Relaxed structures: NiAl3

In NiAl3, a fraction x of the Al atoms was replaced by In. Every composition used one cell of 8 atoms with 6 of these sites, and the atoms and the lattice relaxed.

NiAl3 (C2/m), relaxed in PBE (VASP):
{"group": "C2/m", "cell": {"a": 4.947, "b": 2.865, "c": 8.386, "beta": 101.32}, "sites": [["Al", "2a", 0, 0, 0], ["Al", "4i", 0.2405, 0, 0.7232], ["Ni", "2d", 0, 0.5, 0.5]]}

NiIn3 (C2/m), relaxed in PBE (VASP):
{"group": "C2/m", "cell": {"a": 5.9, "b": 3.409, "c": 8.952, "beta": 102.85}, "sites": [["In", "2a", 0, 0, 0], ["In", "4i", 0.2342, 0, 0.7019], ["Ni", "2d", 0, 0.5, 0.5]]}
